Relaxed structures: HfZr2TaS8

One point defect at a time was put into a sheet of HfZr2TaS8: S vacancy (site 2 of 4); Zr vacancy (site 1 of 2). The perfect cell has 24 atoms. Its lattice was held, and the atoms relaxed.

A sheet of HfZr2TaS8, relaxed in PBEsol:
24
Lattice="7.0667 6.1237 0 -7.0667 6.1237 0 0 0 16.0123" pbc="T T F"
S -3.519 4.073 6.507
S 3.548 4.073 6.507
S -0.015 4.151 6.536
S -5.368 7.11 6.526
S -1.701 7.133 6.535
S 1.698 7.11 6.526
S 5.366 7.133 6.535
S -0.015 10.275 6.536
Hf -1.77 3.062 8.006
Zr 1.767 3.062 8.006
Ta -7.061 6.124 8.006
Zr -3.53 6.124 8.006
Ta 0.006 6.124 8.006
Zr 3.536 6.124 8.006
Hf -1.77 9.186 8.006
Zr 1.767 9.186 8.006
S -0.015 1.972 9.476
S -5.368 5.137 9.487
S -1.701 5.115 9.478
S 1.698 5.137 9.487
S 5.366 5.115 9.478
S -0.015 8.096 9.476
S -3.519 8.175 9.505
S 3.548 8.175 9.505

A sheet of HfZr2TaS8, relaxed in r2SCAN:
24
Lattice="7.1889 6.2303 0 -7.1889 6.2303 0 0 0 16.0123" pbc="T T F"
S -3.578 4.139 6.524
S 3.611 4.139 6.524
S -5.465 7.234 6.543
S 1.724 7.234 6.543
S -0.017 4.228 6.554
S -1.727 7.26 6.553
S 5.462 7.26 6.553
S -0.017 10.459 6.554
Hf -1.802 3.115 8.006
Zr 1.799 3.115 8.006
Ta -7.182 6.23 8.006
Zr -3.591 6.23 8.006
Ta 0.007 6.23 8.006
Zr 3.598 6.23 8.006
Hf -1.802 9.346 8.006
Zr 1.799 9.346 8.006
S -0.017 2.002 9.458
S -5.465 5.227 9.469
S -1.727 5.201 9.459
S 1.724 5.227 9.469
S 5.462 5.201 9.459
S -0.017 8.232 9.458
S -3.578 8.321 9.488
S 3.611 8.321 9.488

A neutral S vacancy (site 2 of 4) in a sheet of HfZr2TaS8, 24-atom cell, relaxed in PBEsol:
23
Lattice="7.0667 6.1237 0 -7.0667 6.1237 0 0 0 16.0123" pbc="T T F"
S -0.029 4.206 6.411
S -3.608 3.99 6.479
S 3.663 3.991 6.481
S -5.439 7.096 6.485
S 5.431 7.123 6.523
S 1.728 7.153 6.55
S -1.719 7.187 6.572
Hf -1.726 3.171 7.915
Zr 1.721 3.16 7.91
Zr 3.606 6.021 7.949
Zr -3.636 6.062 7.924
Ta 0.023 6.064 7.999
Ta 0.006 0.405 8.168
Hf -1.961 8.991 8.216
Zr 1.96 8.985 8.2
S -5.475 5.099 9.357
S 5.48 5.082 9.361
S -1.731 5.127 9.452
S 1.729 5.148 9.484
S -0.014 8.109 9.48
S -0.022 2.194 9.586
S -3.653 8.097 9.567
S 3.679 8.112 9.555

A neutral S vacancy (site 2 of 4) in a sheet of HfZr2TaS8, 24-atom cell, relaxed in r2SCAN:
23
Lattice="7.1889 6.2303 0 -7.1889 6.2303 0 0 0 16.0123" pbc="T T F"
S -5.479 7.228 6.428
S -3.651 4.049 6.507
S 3.714 4.055 6.501
S -0.04 4.288 6.456
S -1.729 7.33 6.596
S 1.754 7.264 6.584
S 5.513 7.257 6.577
Hf -1.735 3.207 7.94
Zr -3.703 6.207 7.893
Zr 1.724 3.126 7.958
Zr 3.612 6.059 7.964
Ta 0.012 6.156 8.01
Ta 0.072 0.46 8.123
Hf -2.009 9.173 8.225
Zr 2.019 9.162 8.202
S -5.571 5.196 9.296
S 5.591 5.183 9.294
S -1.761 5.226 9.425
S -0.013 8.265 9.429
S 1.729 5.254 9.481
S 3.732 8.255 9.543
S -0.064 2.216 9.618
S -3.7 8.231 9.571

A neutral Zr vacancy (site 1 of 2) in a sheet of HfZr2TaS8, 24-atom cell, relaxed in PBEsol:
23
Lattice="7.0667 6.1237 0 -7.0667 6.1237 0 0 0 16.0123" pbc="T T F"
S -3.526 4.01 6.492
S -5.443 7.041 6.499
S -1.669 7.153 6.496
S -0.01 4.14 6.585
S 3.602 4.144 6.59
S 1.739 7.087 6.566
S 5.312 7.081 6.593
S -0.009 10.286 6.555
Zr -3.557 6.214 7.854
Hf -1.748 3.062 8.006
Ta 0.051 5.992 7.962
Hf -1.799 9.186 8.006
Zr 1.733 9.186 8.006
Ta 0.051 0.131 8.05
Zr 3.51 6.033 8.158
S -0.01 1.984 9.428
S -5.327 5.16 9.446
S -1.755 5.166 9.419
S -3.465 8.104 9.422
S 5.398 5.094 9.517
S 1.624 5.207 9.513
S -0.009 8.085 9.457
S 3.541 8.237 9.521

A neutral Zr vacancy (site 1 of 2) in a sheet of HfZr2TaS8, 24-atom cell, relaxed in r2SCAN:
23
Lattice="7.1889 6.2303 0 -7.1889 6.2303 0 0 0 16.0123" pbc="T T F"
S -3.583 4.094 6.521
S -5.527 7.151 6.533
S -1.714 7.272 6.524
S -0.036 4.232 6.579
S 3.667 4.19 6.6
S 1.752 7.214 6.566
S 5.431 7.22 6.6
S -0.004 10.465 6.576
Ta 0.055 6.083 7.949
Zr -3.614 6.327 7.899
Hf -1.784 3.115 8.006
Hf -1.821 9.346 8.006
Zr 1.764 9.346 8.006
Ta 0.055 0.147 8.063
Zr 3.575 6.134 8.113
S -0.036 1.998 9.433
S -5.437 5.247 9.447
S -1.758 5.241 9.413
S -0.004 8.226 9.437
S -3.522 8.271 9.412
S 5.475 5.188 9.488
S 1.662 5.31 9.48
S 3.606 8.367 9.492
